Relaxed structures: CaRuPtSi2

In CaRuPtSi2, every Pt atom was replaced by Co, Ni or Ir. Each began in the structure of CaRuPtSi2, and the atoms and the lattice relaxed within its symmetry.

CaRuPtSi2 (I-4m2), relaxed in MS1 (VASP):
{"group": "I-4m2", "cell": {"a": 4.093, "c": 10.019}, "sites": [["Ca", "2a", 0, 0, 0], ["Pt", "2c", 0, 0.5, 0.25], ["Ru", "2d", 0, 0.5, 0.75], ["Si", "4e", 0, 0, 0.3757]]}

CaRuPtSi2 (I-4m2), relaxed in LAK (VASP):
{"group": "I-4m2", "cell": {"a": 4.132, "c": 10.028}, "sites": [["Ca", "2a", 0, 0, 0], ["Pt", "2c", 0, 0.5, 0.25], ["Ru", "2d", 0, 0.5, 0.75], ["Si", "4e", 0, 0, 0.3754]]}

CaRuPtSi2 (I-4m2), relaxed in HSE06 (our DFT code):
{"group": "I-4m2", "cell": {"a": 4.089, "c": 10.009}, "sites": [["Ca", "2a", 0, 0, 0], ["Pt", "2c", 0, 0.5, 0.25], ["Ru", "2d", 0, 0.5, 0.75], ["Si", "4e", 0, 0, 0.3741]]}

CaRuCoSi2 (I-4m2), relaxed in LDA (VASP):
{"group": "I-4m2", "cell": {"a": 3.978, "c": 9.674}, "sites": [["Ca", "2a", 0, 0, 0], ["Co", "2c", 0, 0.5, 0.25], ["Ru", "2d", 0, 0.5, 0.75], ["Si", "4e", 0, 0, 0.3681]]}

CaRuCoSi2 (I-4m2), relaxed in LAK (VASP):
{"group": "I-4m2", "cell": {"a": 4.067, "c": 9.783}, "sites": [["Ca", "2a", 0, 0, 0], ["Co", "2c", 0, 0.5, 0.25], ["Ru", "2d", 0, 0.5, 0.75], ["Si", "4e", 0, 0, 0.3676]]}

CaRuCoSi2 (I-4m2), relaxed in HSE06 (our DFT code):
{"group": "I-4m2", "cell": {"a": 4.043, "c": 9.676}, "sites": [["Ca", "2a", 0, 0, 0], ["Co", "2c", 0, 0.5, 0.25], ["Ru", "2d", 0, 0.5, 0.75], ["Si", "4e", 0, 0, 0.3624]]}

CaRuNiSi2 (I-4m2), relaxed in LDA (VASP):
{"group": "I-4m2", "cell": {"a": 3.924, "c": 9.943}, "sites": [["Ca", "2a", 0, 0, 0], ["Ni", "2c", 0, 0.5, 0.25], ["Ru", "2d", 0, 0.5, 0.75], ["Si", "4e", 0, 0, 0.3736]]}

CaRuNiSi2 (I-4m2), relaxed in LAK (VASP):
{"group": "I-4m2", "cell": {"a": 4.011, "c": 10.08}, "sites": [["Ca", "2a", 0, 0, 0], ["Ni", "2c", 0, 0.5, 0.25], ["Ru", "2d", 0, 0.5, 0.75], ["Si", "4e", 0, 0, 0.3736]]}

CaRuIrSi2 (I-4m2), relaxed in LDA (VASP):
{"group": "I-4m2", "cell": {"a": 4.104, "c": 9.659}, "sites": [["Ca", "2a", 0, 0, 0], ["Ir", "2c", 0, 0.5, 0.25], ["Ru", "2d", 0, 0.5, 0.75], ["Si", "4e", 0, 0, 0.3703]]}

CaRuIrSi2 (I-4m2), relaxed in MS1 (VASP):
{"group": "I-4m2", "cell": {"a": 4.141, "c": 9.753}, "sites": [["Ca", "2a", 0, 0, 0], ["Ir", "2c", 0, 0.5, 0.25], ["Ru", "2d", 0, 0.5, 0.75], ["Si", "4e", 0, 0, 0.3698]]}

CaRuIrSi2 (I-4m2), relaxed in LAK (VASP):
{"group": "I-4m2", "cell": {"a": 4.183, "c": 9.728}, "sites": [["Ca", "2a", 0, 0, 0], ["Ir", "2c", 0, 0.5, 0.25], ["Ru", "2d", 0, 0.5, 0.75], ["Si", "4e", 0, 0, 0.3687]]}

CaRuIrSi2 (I-4m2), relaxed in HSE06 (our DFT code):
{"group": "I-4m2", "cell": {"a": 4.142, "c": 9.715}, "sites": [["Ca", "2a", 0, 0, 0], ["Ir", "2c", 0, 0.5, 0.25], ["Ru", "2d", 0, 0.5, 0.75], ["Si", "4e", 0, 0, 0.3667]]}

CaRuNiSi2 (I-4m2), held on the lattice of CaRuPtSi2, relaxed in r2SCAN (our DFT code):
{"group": "I-4m2", "cell": {"a": 4.096, "c": 10.044}, "sites": [["Ca", "2a", 0, 0, 0], ["Ni", "2c", 0, 0.5, 0.25], ["Ru", "2d", 0, 0.5, 0.75], ["Si", "4e", 0, 0, 0.3692]]}

CaRuNiSi2 (I-4m2), held on the lattice of CaRuPtSi2, relaxed in PBEsol (our DFT code):
{"group": "I-4m2", "cell": {"a": 4.072, "c": 10.005}, "sites": [["Ca", "2a", 0, 0, 0], ["Ni", "2c", 0, 0.5, 0.25], ["Ru", "2d", 0, 0.5, 0.75], ["Si", "4e", 0, 0, 0.3704]]}

CaRuNiSi2 (I-4m2), held on the lattice of CaRuPtSi2, relaxed in LDA (VASP):
{"group": "I-4m2", "cell": {"a": 4.051, "c": 9.938}, "sites": [["Ca", "2a", 0, 0, 0], ["Ni", "2c", 0, 0.5, 0.25], ["Ru", "2d", 0, 0.5, 0.75], ["Si", "4e", 0, 0, 0.3704]]}

CaRuNiSi2 (I-4m2), held on the lattice of CaRuPtSi2, relaxed in LAK (VASP):
{"group": "I-4m2", "cell": {"a": 4.132, "c": 10.028}, "sites": [["Ca", "2a", 0, 0, 0], ["Ni", "2c", 0, 0.5, 0.25], ["Ru", "2d", 0, 0.5, 0.75], ["Si", "4e", 0, 0, 0.3714]]}

CaRuNiSi2 (I-4m2), held on the lattice of CaRuPtSi2, relaxed in HSE06 (our DFT code):
{"group": "I-4m2", "cell": {"a": 4.089, "c": 10.009}, "sites": [["Ca", "2a", 0, 0, 0], ["Ni", "2c", 0, 0.5, 0.25], ["Ru", "2d", 0, 0.5, 0.75], ["Si", "4e", 0, 0, 0.3685]]}
